Computed properties of Nb2Re3 (C2/m)

Nb2Re3 was derived from Nb2Mo3 (C2/m; itself made from Mo by substitution) by replacing Mo by Re.

Structure relaxed by r2SCAN in our DFT code. Also run on that structure: RPA@r2SCAN (VASP). Relaxed separately: the hybrid HSE06 (our DFT code) and PBEsol (our DFT code).

Computing times, on virtual CPUs of a shared AMD EPYC server
Method | k-points | One run
r2SCAN (our DFT code) | 9×9×13 | 83 s on 1 CPU
r2SCAN (VASP) | 9×9×13 | not given
PBEsol (our DFT code) | 9×9×13 | 54 s on 1 CPU
rSCAN (VASP) | 9×9×13 | not given
mBEEF (VASP) | 9×9×13 | not given
HSE06 (our DFT code) | 7×7×11 | 42 s on 6 CPUs
RPA@r2SCAN (VASP) | n/a | not given
One run is the wall time to compute the 5-atom cell from scratch, at fixed geometry with those k-points, plus any analysis of its bands, orbitals and charges, which differs between methods. The RPA's time for a cell covers about twenty starts of its program, on the primitive cell and several k-meshes, which count as one run.

The RPA's numerical error is about 5 meV per atom in a crystal with a clear gap and 15 in one without, or at times three times that, so it doesn't resolve smaller differences. HSE06 tends to make a metal's bands too wide and its moments too large, so a GGA is often nearer to measurement. The density of states is a broadened average over interpolated bands, and can be 20% or more from the value at the Fermi level itself.

The crystal is monoclinic (C2/m). Its primitive cell in fractional coordinates:
a, b, c = 6.901, 6.901, 2.751 Å; α, β, γ = 97.47°, 97.47°, 37.7°
Nb 0.1023 0.1023 0.397
Nb 0.8977 0.8977 0.603
Re 0.7006 0.7006 0.796
Re 0.5 0.5 0
Re 0.2994 0.2994 0.204

Property | Method and value
Formation energy (eV/atom) | r2SCAN gives −0.124, HSE06 gives −0.181, PBEsol gives −0.068, RPA@r2SCAN gives −0.079
Volume per atom (Å³) | r2SCAN gives 15.87, HSE06 gives 15.71, PBEsol gives 15.61
Bulk modulus (GPa) | PBEsol gives 300
Density of states at E_F (states/eV per atom) | r2SCAN gives 0.71, HSE06 gives 0.56, PBEsol gives 0.77
Shear modulus (GPa) | PBEsol gives 130
Debye temperature from elasticity (K) | PBEsol gives 381
Highest phonon at Γ (cm⁻¹) | r2SCAN gives 254, HSE06 gives 260, PBEsol gives 255

It has no band gap in r2SCAN, and the states at the Fermi level are mainly Re d and Nb d. It has none in HSE06 either.

At 0 K, r2SCAN finds no imaginary vibration at the zone centre.